Computed properties of CaBiPO6 (P312)

CaBiPO6 was built from BaBiAsO6 (P312) by replacing As by P, then replacing Ba by Ca.

r2SCAN: meta-GGA DFT (VASP), gave the structure
HSE06: hybrid DFT (VASP), relaxed for itself
PBEsol: plane-wave DFT (VASP), relaxed for itself

Computing times, on virtual CPUs of a shared AMD EPYC server
Method | k-points | One run
r2SCAN (VASP) | 6×6×5 | 3.1 min on 1 CPU
PBEsol (VASP) | 6×6×5 | 71 s on 1 CPU
revTPSS (VASP) | 6×6×5 | 4.4 min on 1 CPU
LMBJ (VASP) | 6×6×5 | 5.3 min on 1 CPU
CAM-B3LYP (VASP) | 3×3×3 | 2.4 min on 8 CPUs
HSE06 (VASP) | 3×3×3 | 1.9 min on 16 CPUs
RPA@r2SCAN (VASP) | n/a | 58 min on 16 CPUs
One run is the wall time to compute the 9-atom cell from scratch, at fixed geometry with those k-points, plus any analysis of its bands, orbitals and charges, which differs between methods. Semilocal runs correct the energies, forces and stresses of HSE06 (VASP) for a coarse k-mesh, and a single run's time leaves them out. The RPA's time for a cell covers about twenty starts of its program, on the primitive cell and several k-meshes, which count as one run.

Spin-orbit coupling is left out of the properties listed below, though the crystal holds Bi. The formation energy's elemental references include orthorhombic P. The HSE06 k-mesh is coarse, which can put its gap about 0.05 eV off.

The crystal is trigonal (P312). Its primitive cell in extended XYZ format, in Å:
9
Lattice="5.0872 0 0 -2.5436 4.4057 0 0 0 4.9812" pbc="T T T"
O 1.886 0.24 3.514
O 3.937 1.513 3.514
O 1.808 2.653 3.514
O 3.279 2.653 1.467
O 3.201 0.24 1.467
O 1.151 1.513 1.467
P 2.544 1.469 2.491
Ca 0 0 0
Bi 0 2.937 2.491

Ca has 6 O at 2.40 Å; Bi has 6 O at 2.10 Å; P has 6 O at 1.73 Å.

Property | r2SCAN | HSE06 | PBEsol
Band gap (eV) | 2.00 | 3.31 | 1.51
Formation energy (eV/atom) | −1.955 | −1.836 | −1.905
Volume per atom (Å³) | 12.40 | 12.33 | 12.37
Mean static permittivity | n/a | n/a | 12.7
Bulk modulus (GPa) | 117 | n/a | 111
Harmonic-mean electron mass (m_e) | 0.496 | 0.509 | 0.452

In r2SCAN the gap is indirect; the valence edge is mainly O p; the conduction edge is mainly O p and Bi s. CAM-B3LYP typically makes a semiconductor's gap 2.5 eV too wide. The hybrid CAM-B3LYP in the program VASP disagrees on the band gap, giving 6.06 eV. LMBJ in the program VASP disagrees on the harmonic-mean electron mass, giving 0.785 m_e.

At 0 K, PBEsol finds no imaginary vibration at the zone centre. The RPA's numerical error is about 5 meV per atom in a crystal with a clear gap and 15 in one without, or at times three times that, so it doesn't resolve smaller differences. In RPA@r2SCAN (VASP), at the r2SCAN geometry, this crystal's formation energy from the elements is −1.907 eV/atom.